Relaxed structures: TiNb2WAl12

One point defect at a time was put into TiNb2WAl12: Nb-on-Al antisite (next to 8 Al, 3 Nb and 1 W); Nb-on-Al antisite (next to 8 Al, 1 Nb, 1 Ti and 2 W); H interstitial. The perfect cell has 48 atoms. Its lattice was held, and the atoms relaxed.

A neutral Nb-on-Al antisite (next to 8 Al, 3 Nb and 1 W) in TiNb2WAl12 (Cmm2), 48-atom cell, relaxed in r2SCAN:
{"group": "Cmm2", "cell": {"a": 8.482, "b": 16.191, "c": 10.791}, "sites": [["Al", "2a", 0, 0, 0.5003], ["Al", "2b", 0, 0.5, 0.2528], ["Al", "2b", 0, 0.5, 0.7461], ["Al", "4c", 0.25, 0.25, 0.1254], ["Al", "4c", 0.25, 0.25, 0.3773], ["Al", "4c", 0.25, 0.25, 0.6249], ["Al", "4c", 0.25, 0.25, 0.8743], ["Al", "4e", 0, 0.1663, 0.7481], ["Al", "4e", 0, 0.167, 0.2535], ["Al", "4e", 0, 0.3335, 0.5017], ["Al", "4e", 0, 0.3344, 0.9991], ["Al", "8f", 0.2481, 0.0842, 0.1267], ["Al", "8f", 0.2487, 0.0844, 0.8713], ["Al", "8f", 0.2494, 0.4166, 0.3772], ["Al", "8f", 0.2496, 0.4168, 0.6234], ["Nb", "2a", 0, 0, 0.2533], ["Nb", "2a", 0, 0, 0.9967], ["Nb", "2b", 0, 0.5, 0.9969], ["Nb", "4e", 0, 0.1705, 0.9991], ["Nb", "4e", 0, 0.334, 0.248], ["Ti", "2b", 0, 0.5, 0.5014], ["Ti", "4e", 0, 0.1672, 0.5022], ["W", "2a", 0, 0, 0.7445], ["W", "4e", 0, 0.3338, 0.7531]]}

A neutral Nb-on-Al antisite (next to 8 Al, 3 Nb and 1 W) in TiNb2WAl12 (Cmm2), 48-atom cell, relaxed in PBEsol:
{"group": "Cmm2", "cell": {"a": 8.48, "b": 16.155, "c": 10.767}, "sites": [["Al", "2a", 0, 0, 0.5001], ["Al", "2b", 0, 0.5, 0.2525], ["Al", "2b", 0, 0.5, 0.7464], ["Al", "4c", 0.25, 0.25, 0.1254], ["Al", "4c", 0.25, 0.25, 0.3772], ["Al", "4c", 0.25, 0.25, 0.6249], ["Al", "4c", 0.25, 0.25, 0.8744], ["Al", "4e", 0, 0.1665, 0.7482], ["Al", "4e", 0, 0.1672, 0.2536], ["Al", "4e", 0, 0.3336, 0.5015], ["Al", "4e", 0, 0.3345, 0.9991], ["Al", "8f", 0.2477, 0.084, 0.1261], ["Al", "8f", 0.2482, 0.0841, 0.872], ["Al", "8f", 0.2495, 0.4166, 0.3769], ["Al", "8f", 0.2498, 0.4168, 0.6236], ["Nb", "2a", 0, 0, 0.2528], ["Nb", "2a", 0, 0, 0.9969], ["Nb", "2b", 0, 0.5, 0.9971], ["Nb", "4e", 0, 0.1702, 0.9993], ["Nb", "4e", 0, 0.3341, 0.2479], ["Ti", "2b", 0, 0.5, 0.5013], ["Ti", "4e", 0, 0.1673, 0.5021], ["W", "2a", 0, 0, 0.7449], ["W", "4e", 0, 0.3339, 0.753]]}

A neutral Nb-on-Al antisite (next to 8 Al, 1 Nb, 1 Ti and 2 W) in TiNb2WAl12 (Cmm2), 48-atom cell, relaxed in r2SCAN:
{"group": "Cmm2", "cell": {"a": 8.482, "b": 16.191, "c": 10.791}, "sites": [["Al", "2a", 0, 0, 0.2523], ["Al", "2b", 0, 0.5, 0.501], ["Al", "2b", 0, 0.5, 0.9991], ["Al", "4c", 0.25, 0.25, 0.1252], ["Al", "4c", 0.25, 0.25, 0.3764], ["Al", "4c", 0.25, 0.25, 0.6257], ["Al", "4c", 0.25, 0.25, 0.8735], ["Al", "4e", 0, 0.1663, 0.5022], ["Al", "4e", 0, 0.1664, 0.9985], ["Al", "4e", 0, 0.3335, 0.2527], ["Al", "4e", 0, 0.3346, 0.7473], ["Al", "8f", 0.2485, 0.0835, 0.8743], ["Al", "8f", 0.2486, 0.0836, 0.6238], ["Al", "8f", 0.2495, 0.4167, 0.3755], ["Al", "8f", 0.2496, 0.4167, 0.1257], ["Nb", "2a", 0, 0, 0.0043], ["Nb", "2a", 0, 0, 0.7459], ["Nb", "2b", 0, 0.5, 0.2483], ["Nb", "4e", 0, 0.1673, 0.2491], ["Nb", "4e", 0, 0.3338, 0.9971], ["Ti", "2a", 0, 0, 0.4952], ["Ti", "4e", 0, 0.3341, 0.5028], ["W", "2b", 0, 0.5, 0.7526], ["W", "4e", 0, 0.1706, 0.7517]]}

A neutral Nb-on-Al antisite (next to 8 Al, 1 Nb, 1 Ti and 2 W) in TiNb2WAl12 (Cmm2), 48-atom cell, relaxed in PBEsol:
{"group": "Cmm2", "cell": {"a": 8.48, "b": 16.155, "c": 10.767}, "sites": [["Al", "2a", 0, 0, 0.2524], ["Al", "2b", 0, 0.5, 0.5011], ["Al", "2b", 0, 0.5, 0.9991], ["Al", "4c", 0.25, 0.25, 0.1251], ["Al", "4c", 0.25, 0.25, 0.3762], ["Al", "4c", 0.25, 0.25, 0.6255], ["Al", "4c", 0.25, 0.25, 0.8737], ["Al", "4e", 0, 0.1664, 0.5018], ["Al", "4e", 0, 0.1665, 0.9986], ["Al", "4e", 0, 0.3335, 0.2526], ["Al", "4e", 0, 0.3346, 0.7474], ["Al", "8f", 0.248, 0.0834, 0.8743], ["Al", "8f", 0.2481, 0.0834, 0.6241], ["Al", "8f", 0.2496, 0.4167, 0.3755], ["Al", "8f", 0.2498, 0.4168, 0.1255], ["Nb", "2a", 0, 0, 0.0042], ["Nb", "2a", 0, 0, 0.7463], ["Nb", "2b", 0, 0.5, 0.2483], ["Nb", "4e", 0, 0.1673, 0.2491], ["Nb", "4e", 0, 0.3338, 0.9972], ["Ti", "2a", 0, 0, 0.4956], ["Ti", "4e", 0, 0.3341, 0.5027], ["W", "2b", 0, 0.5, 0.7525], ["W", "4e", 0, 0.1703, 0.7515]]}

A neutral H interstitial in TiNb2WAl12 (Cmm2), 48-atom cell, relaxed in r2SCAN:
49
Lattice="0 -8.482 0 -8.0953 -4.241 0 0 0 -10.7911" pbc="T T T"
Al -8.093 -8.521 -10.782
Nb -5.397 -8.525 -10.762
Al -2.701 -8.521 -10.782
Al -5.397 -4.276 -10.78
Nb -2.694 -4.278 -10.762
Nb -0.004 -0.037 -10.762
Al -6.747 -10.644 -9.431
Al -6.743 -6.402 -9.439
Al -4.051 -6.402 -9.439
Al -1.352 -6.397 -9.429
Al -4.047 -2.162 -9.431
Al -1.346 -2.156 -9.429
W -8.084 -8.514 -8.115
Al -5.397 -8.531 -8.067
W -2.71 -8.514 -8.115
W -5.397 -4.294 -8.117
Al -2.688 -4.264 -8.065
Al -0.011 -0.023 -8.065
Al -6.791 -6.38 -6.777
Al -4.003 -6.38 -6.777
Al -6.75 -10.647 -6.748
Al -1.338 -6.4 -6.74
Al -4.043 -2.165 -6.748
Al -1.361 -2.159 -6.74
Ti -5.397 -8.526 -5.421
Al -2.694 -8.524 -5.41
H -5.397 -6.74 -5.409
Ti -8.091 -4.294 -5.419
Ti -2.702 -4.294 -5.419
Al -0.004 -4.283 -5.41
Al -5.397 -4.224 -5.41
Al -6.748 -10.646 -4.059
Al -1.339 -6.402 -4.065
Al -4.045 -2.164 -4.059
Al -1.36 -2.161 -4.065
Al -6.784 -6.381 -4.027
Al -4.01 -6.381 -4.027
Nb -8.087 -8.517 -2.684
Al -5.397 -8.527 -2.721
Nb -2.707 -8.517 -2.684
Nb -5.397 -4.289 -2.678
Al -2.69 -4.264 -2.72
Al -0.008 -0.023 -2.72
Al -6.746 -10.643 -1.347
Al -6.743 -6.401 -1.34
Al -4.05 -6.401 -1.34
Al -1.352 -6.397 -1.349
Al -4.048 -2.161 -1.347
Al -1.346 -2.156 -1.349

A neutral H interstitial in TiNb2WAl12 (Cmm2), 48-atom cell, relaxed in PBEsol:
49
Lattice="0 -8.4804 0 -8.0773 -4.2402 0 0 0 -10.7673" pbc="T T T"
Al -8.075 -8.52 -10.76
Al -2.695 -8.52 -10.76
Al -5.385 -4.274 -10.757
Nb -5.385 -8.523 -10.741
Nb -2.688 -4.277 -10.741
Nb -0.004 -0.037 -10.741
Al -6.732 -10.642 -9.412
Al -6.728 -6.4 -9.42
Al -4.042 -6.4 -9.42
Al -1.349 -6.395 -9.41
Al -4.038 -2.161 -9.412
Al -1.343 -2.155 -9.41
W -8.066 -8.512 -8.097
W -2.703 -8.512 -8.097
W -5.385 -4.293 -8.098
Al -5.385 -8.528 -8.049
Al -2.682 -4.263 -8.049
Al -0.011 -0.022 -8.049
Al -6.777 -6.378 -6.763
Al -3.993 -6.378 -6.763
Al -6.734 -10.645 -6.731
Al -1.334 -6.399 -6.725
Al -4.036 -2.165 -6.731
Al -1.359 -2.158 -6.725
Ti -5.385 -8.525 -5.407
Al -2.688 -8.522 -5.397
H -5.385 -6.744 -5.389
Ti -8.074 -4.293 -5.406
Ti -2.696 -4.293 -5.406
Al -0.004 -4.282 -5.397
Al -5.385 -4.236 -5.396
Al -1.334 -6.4 -4.056
Al -1.358 -2.16 -4.056
Al -6.732 -10.644 -4.05
Al -6.772 -6.379 -4.015
Al -3.998 -6.379 -4.015
Al -4.038 -2.164 -4.05
Nb -8.069 -8.515 -2.678
Al -5.385 -8.525 -2.715
Nb -2.701 -8.515 -2.678
Nb -5.385 -4.288 -2.672
Al -2.684 -4.262 -2.714
Al -0.008 -0.022 -2.714
Al -6.731 -10.641 -1.344
Al -6.728 -6.4 -1.336
Al -4.042 -6.4 -1.336
Al -1.349 -6.395 -1.346
Al -4.039 -2.16 -1.344
Al -1.343 -2.155 -1.346
